Relaxed structures: ZrIrRhIn

In ZrIrRhIn, every Zr atom was replaced by Ti, Hf or Ta. Each began in the structure of ZrIrRhIn, and the atoms and the lattice relaxed within its symmetry.

ZrIrRhIn (I-4m2), relaxed in LDA (VASP):
{"group": "I-4m2", "cell": {"a": 4.285, "c": 7.139}, "sites": [["In", "2b", 0, 0, 0.5], ["Ir", "2c", 0, 0.5, 0.25], ["Rh", "2d", 0, 0.5, 0.75], ["Zr", "2a", 0, 0, 0]]}

ZrIrRhIn (I-4m2), relaxed in r2SCAN-L (VASP):
{"group": "I-4m2", "cell": {"a": 4.377, "c": 7.208}, "sites": [["In", "2b", 0, 0, 0.5], ["Ir", "2c", 0, 0.5, 0.25], ["Rh", "2d", 0, 0.5, 0.75], ["Zr", "2a", 0, 0, 0]]}

ZrIrRhIn (I-4m2), relaxed in rSCAN (GPAW):
{"group": "I-4m2", "cell": {"a": 4.356, "c": 7.168}, "sites": [["In", "2b", 0, 0, 0.5], ["Ir", "2c", 0, 0.5, 0.25], ["Rh", "2d", 0, 0.5, 0.75], ["Zr", "2a", 0, 0, 0]]}

TiIrRhIn (I-4m2), relaxed in LDA (VASP):
{"group": "I-4m2", "cell": {"a": 4.15, "c": 6.991}, "sites": [["In", "2b", 0, 0, 0.5], ["Ir", "2c", 0, 0.5, 0.25], ["Rh", "2d", 0, 0.5, 0.75], ["Ti", "2a", 0, 0, 0]]}

TiIrRhIn (I-4m2), relaxed in r2SCAN-L (VASP):
{"group": "I-4m2", "cell": {"a": 4.239, "c": 7.05}, "sites": [["In", "2b", 0, 0, 0.5], ["Ir", "2c", 0, 0.5, 0.25], ["Rh", "2d", 0, 0.5, 0.75], ["Ti", "2a", 0, 0, 0]]}

TiIrRhIn (I-4m2), relaxed in rSCAN (GPAW):
{"group": "I-4m2", "cell": {"a": 4.219, "c": 7.013}, "sites": [["In", "2b", 0, 0, 0.5], ["Ir", "2c", 0, 0.5, 0.25], ["Rh", "2d", 0, 0.5, 0.75], ["Ti", "2a", 0, 0, 0]]}

TiIrRhIn (I-4m2), relaxed in HSE12s (our DFT code):
{"group": "I-4m2", "cell": {"a": 4.209, "c": 6.918}, "sites": [["In", "2b", 0, 0, 0.5], ["Ir", "2c", 0, 0.5, 0.25], ["Rh", "2d", 0, 0.5, 0.75], ["Ti", "2a", 0, 0, 0]]}

HfIrRhIn (I-4m2), relaxed in PBEsol (our DFT code):
{"group": "I-4m2", "cell": {"a": 4.307, "c": 7.111}, "sites": [["Hf", "2a", 0, 0, 0], ["In", "2b", 0, 0, 0.5], ["Ir", "2c", 0, 0.5, 0.25], ["Rh", "2d", 0, 0.5, 0.75]]}

HfIrRhIn (I-4m2), relaxed in LDA (VASP):
{"group": "I-4m2", "cell": {"a": 4.272, "c": 7.074}, "sites": [["Hf", "2a", 0, 0, 0], ["In", "2b", 0, 0, 0.5], ["Ir", "2c", 0, 0.5, 0.25], ["Rh", "2d", 0, 0.5, 0.75]]}

HfIrRhIn (I-4m2), relaxed in r2SCAN-L (VASP):
{"group": "I-4m2", "cell": {"a": 4.361, "c": 7.137}, "sites": [["Hf", "2a", 0, 0, 0], ["In", "2b", 0, 0, 0.5], ["Ir", "2c", 0, 0.5, 0.25], ["Rh", "2d", 0, 0.5, 0.75]]}

HfIrRhIn (I-4m2), relaxed in rSCAN (GPAW):
{"group": "I-4m2", "cell": {"a": 4.343, "c": 7.117}, "sites": [["Hf", "2a", 0, 0, 0], ["In", "2b", 0, 0, 0.5], ["Ir", "2c", 0, 0.5, 0.25], ["Rh", "2d", 0, 0.5, 0.75]]}

HfIrRhIn (I-4m2), relaxed in HSE06 (our DFT code):
{"group": "I-4m2", "cell": {"a": 4.338, "c": 7.093}, "sites": [["Hf", "2a", 0, 0, 0], ["In", "2b", 0, 0, 0.5], ["Ir", "2c", 0, 0.5, 0.25], ["Rh", "2d", 0, 0.5, 0.75]]}

HfIrRhIn (I-4m2), relaxed in HSE12s (our DFT code):
{"group": "I-4m2", "cell": {"a": 4.333, "c": 7.07}, "sites": [["Hf", "2a", 0, 0, 0], ["In", "2b", 0, 0, 0.5], ["Ir", "2c", 0, 0.5, 0.25], ["Rh", "2d", 0, 0.5, 0.75]]}

TaIrRhIn (I-4m2), relaxed in PBEsol (our DFT code):
{"group": "I-4m2", "cell": {"a": 4.122, "c": 7.462}, "sites": [["In", "2b", 0, 0, 0.5], ["Ir", "2c", 0, 0.5, 0.25], ["Rh", "2d", 0, 0.5, 0.75], ["Ta", "2a", 0, 0, 0]]}

TaIrRhIn (I-4m2), relaxed in LDA (VASP):
{"group": "I-4m2", "cell": {"a": 4.096, "c": 7.439}, "sites": [["In", "2b", 0, 0, 0.5], ["Ir", "2c", 0, 0.5, 0.25], ["Rh", "2d", 0, 0.5, 0.75], ["Ta", "2a", 0, 0, 0]]}

TaIrRhIn (I-4m2), relaxed in r2SCAN-L (VASP):
{"group": "I-4m2", "cell": {"a": 4.179, "c": 7.495}, "sites": [["In", "2b", 0, 0, 0.5], ["Ir", "2c", 0, 0.5, 0.25], ["Rh", "2d", 0, 0.5, 0.75], ["Ta", "2a", 0, 0, 0]]}

TaIrRhIn (I-4m2), relaxed in rSCAN (GPAW):
{"group": "I-4m2", "cell": {"a": 4.16, "c": 7.452}, "sites": [["In", "2b", 0, 0, 0.5], ["Ir", "2c", 0, 0.5, 0.25], ["Rh", "2d", 0, 0.5, 0.75], ["Ta", "2a", 0, 0, 0]]}

TaIrRhIn (I-4m2), relaxed in HSE06 (our DFT code):
{"group": "I-4m2", "cell": {"a": 4.151, "c": 7.411}, "sites": [["In", "2b", 0, 0, 0.5], ["Ir", "2c", 0, 0.5, 0.25], ["Rh", "2d", 0, 0.5, 0.75], ["Ta", "2a", 0, 0, 0]]}

TaIrRhIn (I-4m2), relaxed in HSE12s (our DFT code):
{"group": "I-4m2", "cell": {"a": 4.148, "c": 7.378}, "sites": [["In", "2b", 0, 0, 0.5], ["Ir", "2c", 0, 0.5, 0.25], ["Rh", "2d", 0, 0.5, 0.75], ["Ta", "2a", 0, 0, 0]]}

TaIrRhIn (I-4m2), held on the lattice of ZrIrRhIn, relaxed in r2SCAN (our DFT code):
{"group": "I-4m2", "cell": {"a": 4.354, "c": 7.169}, "sites": [["In", "2b", 0, 0, 0.5], ["Ir", "2c", 0, 0.5, 0.25], ["Rh", "2d", 0, 0.5, 0.75], ["Ta", "2a", 0, 0, 0]]}

TaIrRhIn (I-4m2), held on the lattice of ZrIrRhIn, relaxed in PBEsol (our DFT code):
{"group": "I-4m2", "cell": {"a": 4.314, "c": 7.168}, "sites": [["In", "2b", 0, 0, 0.5], ["Ir", "2c", 0, 0.5, 0.25], ["Rh", "2d", 0, 0.5, 0.75], ["Ta", "2a", 0, 0, 0]]}

TaIrRhIn (I-4m2), held on the lattice of ZrIrRhIn, relaxed in LDA (VASP):
{"group": "I-4m2", "cell": {"a": 4.285, "c": 7.139}, "sites": [["In", "2b", 0, 0, 0.5], ["Ir", "2c", 0, 0.5, 0.25], ["Rh", "2d", 0, 0.5, 0.75], ["Ta", "2a", 0, 0, 0]]}

TaIrRhIn (I-4m2), held on the lattice of ZrIrRhIn, relaxed in r2SCAN-L (VASP):
{"group": "I-4m2", "cell": {"a": 4.377, "c": 7.208}, "sites": [["In", "2b", 0, 0, 0.5], ["Ir", "2c", 0, 0.5, 0.25], ["Rh", "2d", 0, 0.5, 0.75], ["Ta", "2a", 0, 0, 0]]}

TaIrRhIn (I-4m2), held on the lattice of ZrIrRhIn, relaxed in rSCAN (GPAW):
{"group": "I-4m2", "cell": {"a": 4.356, "c": 7.168}, "sites": [["In", "2b", 0, 0, 0.5], ["Ir", "2c", 0, 0.5, 0.25], ["Rh", "2d", 0, 0.5, 0.75], ["Ta", "2a", 0, 0, 0]]}

TaIrRhIn (I-4m2), held on the lattice of ZrIrRhIn, relaxed in HSE06 (our DFT code):
{"group": "I-4m2", "cell": {"a": 4.344, "c": 7.133}, "sites": [["In", "2b", 0, 0, 0.5], ["Ir", "2c", 0, 0.5, 0.25], ["Rh", "2d", 0, 0.5, 0.75], ["Ta", "2a", 0, 0, 0]]}

TaIrRhIn (I-4m2), held on the lattice of ZrIrRhIn, relaxed in HSE12s (our DFT code):
{"group": "I-4m2", "cell": {"a": 4.342, "c": 7.102}, "sites": [["In", "2b", 0, 0, 0.5], ["Ir", "2c", 0, 0.5, 0.25], ["Rh", "2d", 0, 0.5, 0.75], ["Ta", "2a", 0, 0, 0]]}
